Relaxed structures: CoSi

In CoSi, a fraction x of the Si atoms was replaced by Al. Every composition used one cell of 8 atoms with 4 of these sites, and the atoms and the lattice relaxed.

Co4AlSi3 (Im-3m), spin-polarized, relaxed in PBEsol:
{"group": "Im-3m", "cell": {"a": 5.529}, "sites": [["Al", "2a", 0, 0, 0], ["Co", "8c", 0.25, 0.25, 0.25], ["Si", "6b", 0, 0, 0.5]]}

Co4AlSi3 (Im-3m), spin-polarized, relaxed in r2SCAN+rVV10:
{"group": "Im-3m", "cell": {"a": 5.527}, "sites": [["Al", "2a", 0, 0, 0], ["Co", "8c", 0.25, 0.25, 0.25], ["Si", "6b", 0, 0, 0.5]]}

Co4AlSi3 (Im-3m), spin-polarized, relaxed in HSE06:
{"group": "Im-3m", "cell": {"a": 5.531}, "sites": [["Al", "2a", 0, 0, 0], ["Co", "8c", 0.25, 0.25, 0.25], ["Si", "6b", 0, 0, 0.5]]}

Co2AlSi (P4/mmm), spin-polarized, relaxed in r2SCAN:
{"group": "P4/mmm", "cell": {"a": 3.929, "c": 2.803}, "sites": [["Al", "1b", 0, 0, 0.5], ["Co", "2f", 0, 0.5, 0], ["Si", "1d", 0.5, 0.5, 0.5]]}

Co2AlSi (P4/mmm), spin-polarized, relaxed in PBEsol:
{"group": "P4/mmm", "cell": {"a": 3.925, "c": 2.797}, "sites": [["Al", "1b", 0, 0, 0.5], ["Co", "2f", 0, 0.5, 0], ["Si", "1d", 0.5, 0.5, 0.5]]}

Co2AlSi (P4/mmm), spin-polarized, relaxed in r2SCAN+rVV10:
{"group": "P4/mmm", "cell": {"a": 3.922, "c": 2.797}, "sites": [["Al", "1b", 0, 0, 0.5], ["Co", "2f", 0, 0.5, 0], ["Si", "1d", 0.5, 0.5, 0.5]]}

Co2AlSi (P4/mmm), spin-polarized, relaxed in HSE06:
{"group": "P4/mmm", "cell": {"a": 3.933, "c": 2.796}, "sites": [["Al", "1b", 0, 0, 0.5], ["Co", "2f", 0, 0.5, 0], ["Si", "1d", 0.5, 0.5, 0.5]]}

Co4Al3Si (Im-3m), spin-polarized, relaxed in PBEsol:
{"group": "Im-3m", "cell": {"a": 5.603}, "sites": [["Al", "6b", 0, 0, 0.5], ["Co", "8c", 0.25, 0.25, 0.25], ["Si", "2a", 0, 0, 0]]}

Co4Al3Si (Im-3m), spin-polarized, relaxed in r2SCAN+rVV10:
{"group": "Im-3m", "cell": {"a": 5.601}, "sites": [["Al", "6b", 0, 0, 0.5], ["Co", "8c", 0.25, 0.25, 0.25], ["Si", "2a", 0, 0, 0]]}

Co4Al3Si (Im-3m), spin-polarized, relaxed in HSE06 (doubtful):
{"group": "Im-3m", "cell": {"a": 5.621}, "sites": [["Al", "6b", 0, 0, 0.5], ["Co", "8c", 0.25, 0.25, 0.25], ["Si", "2a", 0, 0, 0]]}
